Crystal record: NaV3Ni2O8 (Cm)

The starting structure is that of LiRh3Fe2O8 (R3m), with Rh replaced by V, Fe replaced by Ni, and Li replaced by Na.

VASP relaxed the atoms and the lattice in PBE+U, with PBE PAW potentials (O, Na_pv, V_pv, Ni_pv), a 520 eV cutoff, Gaussian smearing of 0.05 eV, U = 3.25 eV on V d, U = 6.2 eV on Ni d and 5×5×5 k-points along the computed cell's own vectors. r2SCAN was run once at that geometry, with no U, from the same starting spins. The spins are collinear and spin–orbit coupling is left out, so no moment has an orbital part. An atom's moment is the part within a sphere round it, so the atoms' moments needn't add up to the cell's. In a test, such moments on V to Ni lay typically 0.2 to 0.4 μB from measured ordered moments. In a test, a search of spin orders like the one below ended with antiparallel spins for three in four known antiferromagnets, and with parallel ones for seven in eight ferromagnets.

Computing times, on virtual CPUs of a shared Intel Xeon server
Method | k-points | Work | Runs | Total CPU time
PBE+U (VASP) | 5×5×5 | 1 cell of 14 atoms, relaxed | 28 | 19 h
r2SCAN (VASP) | 5×5×5 | 1 cell of 14 atoms, fixed geometry | 1 | 48 min
A total includes any relaxation, mostly from another method's geometry, and further runs for band edges, spin states, other properties or references, whose cells and meshes can differ.

A machine-learned potential finds that the relaxed structure, once disturbed, distorts and gains about 14 meV per atom or more. The PBE+U formation energy is against the pure elements, each relaxed by the same method but with no U on V or Ni. It includes the fitted corrections of Wang et al. (2021) that the Materials Project uses: −0.687 eV for each O, −1.700 eV for each V and −2.541 eV for each Ni. In a test on known compounds, such values lay typically 0.05 eV per atom from measured enthalpies, and over 0.18 in one case of ten. It doesn't show whether the crystal is stable against other compounds.

Property | Method and value
Net spin moment of the 14-atom cell | PBE+U gives 2.00 μB, r2SCAN gives 1.89 μB
Formation energy | PBE+U gives −2.041 eV/atom
Volume | PBE+U gives 11.28 Å³ per atom

In PBE+U the state given has antiparallel spins that don't cancel, and a gap at the computed k-points. Its spins started with sizes of 3 μB on V and 3 μB on Ni. The crystal was first relaxed from a start with parallel spins, and two other patterns of signs were then tried at that geometry. The lower lay 23 meV per atom of Ni or V below the first state, so it was relaxed in its turn and is the one given. The first had parallel spins, with a net moment of 8.00 μB for this cell. An order that wasn't tried may lie lower. The relaxation kept the symmetry of the atoms and their starting spins. Any distortions of under 0.02 Å were then averaged out. The crystal started in the space group R3m and ended in Cm. That change may belong to this one state at 0 K, and need not be seen in a sample.

The crystal is monoclinic, Cm (No. 8), with a = 10.546 Å, b = 5.903 Å, c = 6.149 Å, β = 124.4°. These and the sites are of the conventional cell, and the computed one has 14 atoms.

Element | Site | Position | Spin moment in PBE+U (μB) | Spin moment in r2SCAN (μB)
O | 2a | 0.3960, 0, 0.1759 | 0.00 | 0.03
O | 4b | 0.1024, 0.2788, 0.5882 | −0.02 | −0.02
O | 2a | 0.3846, 0, 0.5805 | −0.07 | −0.08
O | 2a | 0.8585, 0, 0.6000 | 0.00 | 0.04
O | 4b | 0.1395, 0.2727, 0.1538 | 0.00 | 0.02
O | 2a | 0.8707, 0, 0.1436 | −0.05 | −0.03
Na | 2a | 0.2591, 0, 0.7571 | 0.00 | 0.00
V | 4b | 0.3755, 0.2560, 0.3756 | 1.46 | 1.36
V | 2a | 0.6194, 0, 0.3810 | −0.97 | −1.01
Ni | 2a | 0.6227, 0, 0.8723 | −1.77 | −1.62
Ni | 2a | 0.0042, 0, 0.0045 | 1.82 | 1.67